Relaxed structures: LiTl2Bi3Se6

Biaxial strain was applied to LiTl2Bi3Se6 in the (010) plane. Positive strain is tensile. Indices refer to the conventional cell of the ordered crystal (C2/m). On the hexagonal axes of the simpler crystal in which Li and Tl aren't told apart, (010) is of the type {11-20}. The atoms and the rest of the lattice relaxed, so that the only stress is the imposed one.

LiTl2Bi3Se6 (C2/m), -1.5% biaxial strain in the (010) plane, relaxed in PBE (GPAW):
{"group": "C2/m", "cell": {"a": 14.505, "b": 4.308, "c": 12.184, "beta": 116.95}, "sites": [["Bi", "2c", 0, 0, 0.5], ["Bi", "4i", 0.1763, 0.5, 0.8392], ["Li", "2a", 0, 0, 0], ["Se", "4i", 0.0227, 0, 0.7591], ["Se", "4i", 0.1547, 0.5, 0.0639], ["Se", "4i", 0.1571, 0.5, 0.5833], ["Tl", "4i", 0.1612, 0.5, 0.3262]]}

LiTl2Bi3Se6 (C2/m), -0.75% biaxial strain in the (010) plane, relaxed in PBE (GPAW):
{"group": "C2/m", "cell": {"a": 14.615, "b": 4.287, "c": 12.277, "beta": 116.95}, "sites": [["Bi", "2c", 0, 0, 0.5], ["Bi", "4i", 0.176, 0.5, 0.8391], ["Li", "2a", 0, 0, 0], ["Se", "4i", 0.0228, 0, 0.7577], ["Se", "4i", 0.1552, 0.5, 0.0631], ["Se", "4i", 0.1569, 0.5, 0.5836], ["Tl", "4i", 0.1616, 0.5, 0.3263]]}

LiTl2Bi3Se6 (C2/m), +0.75% biaxial strain in the (010) plane, relaxed in PBE (GPAW):
{"group": "C2/m", "cell": {"a": 14.836, "b": 4.247, "c": 12.462, "beta": 116.95}, "sites": [["Bi", "2c", 0, 0, 0.5], ["Bi", "4i", 0.1752, 0.5, 0.8391], ["Li", "2a", 0, 0, 0], ["Se", "4i", 0.023, 0, 0.755], ["Se", "4i", 0.156, 0.5, 0.0613], ["Se", "4i", 0.1564, 0.5, 0.5841], ["Tl", "4i", 0.1625, 0.5, 0.3269]]}

LiTl2Bi3Se6 (C2/m), +1.5% biaxial strain in the (010) plane, relaxed in PBE (GPAW):
{"group": "C2/m", "cell": {"a": 14.946, "b": 4.228, "c": 12.555, "beta": 116.95}, "sites": [["Bi", "2c", 0, 0, 0.5], ["Bi", "4i", 0.1749, 0.5, 0.8392], ["Li", "2a", 0, 0, 0], ["Se", "4i", 0.0232, 0, 0.7537], ["Se", "4i", 0.1562, 0.5, 0.5843], ["Se", "4i", 0.1563, 0.5, 0.0602], ["Tl", "4i", 0.1631, 0.5, 0.3274]]}

LiTl2Bi3Se6 (C2/m), +1.5% biaxial strain in the (010) plane, other dimensions held, relaxed in PBE (GPAW):
{"group": "C2/m", "cell": {"a": 14.946, "b": 4.267, "c": 12.555, "beta": 116.95}, "sites": [["Bi", "2c", 0, 0, 0.5], ["Bi", "4i", 0.1745, 0.5, 0.8393], ["Li", "2a", 0, 0, 0], ["Se", "4i", 0.0235, 0, 0.7542], ["Se", "4i", 0.1555, 0.5, 0.584], ["Se", "4i", 0.1573, 0.5, 0.0609], ["Tl", "4i", 0.1634, 0.5, 0.3279]]}
